Relaxed structures: Os2B3C

In Os2B3C at 8 GPa, every B atom was replaced by Al or P. Each began in the structure of Os2B3C, and the atoms and the lattice relaxed at 8 GPa within its symmetry.

Os2B3C (Pmn21), at 8 GPa, relaxed in PBE (GPAW):
{"group": "Pmn2_1", "cell": {"a": 2.818, "b": 8.225, "c": 4.571}, "sites": [["B", "2a", 0, 0.0661, 0.1868], ["B", "2a", 0, 0.0704, 0.7998], ["B", "2a", 0, 0.5599, 0.8267], ["C", "2a", 0, 0.5589, 0.1917], ["Os", "2a", 0, 0.3169, 0.0064], ["Os", "2a", 0, 0.8312, 0.9886]]}

Os2Al3C (Pmn21), at 8 GPa, relaxed in PBE (GPAW):
{"group": "Pmn2_1", "cell": {"a": 2.869, "b": 9.104, "c": 6.362}, "sites": [["Al", "2a", 0, 0.0361, 0.1272], ["Al", "2a", 0, 0.2388, 0.6978], ["Al", "2a", 0, 0.5468, 0.8503], ["C", "2a", 0, 0.6178, 0.359], ["Os", "2a", 0, 0.3132, 0.0776], ["Os", "2a", 0, 0.8246, 0.8881]]}

Os2P3C (Pmn21), at 8 GPa, relaxed in PBE (GPAW):
{"group": "Pmn2_1", "cell": {"a": 2.855, "b": 11.911, "c": 4.785}, "sites": [["C", "2a", 0, 0.4543, 0.1484], ["Os", "2a", 0, 0.2808, 0.0002], ["Os", "2a", 0, 0.7501, 0.9963], ["P", "2a", 0, 0.1152, 0.7302], ["P", "2a", 0, 0.1183, 0.2495], ["P", "2a", 0, 0.5611, 0.8754]]}
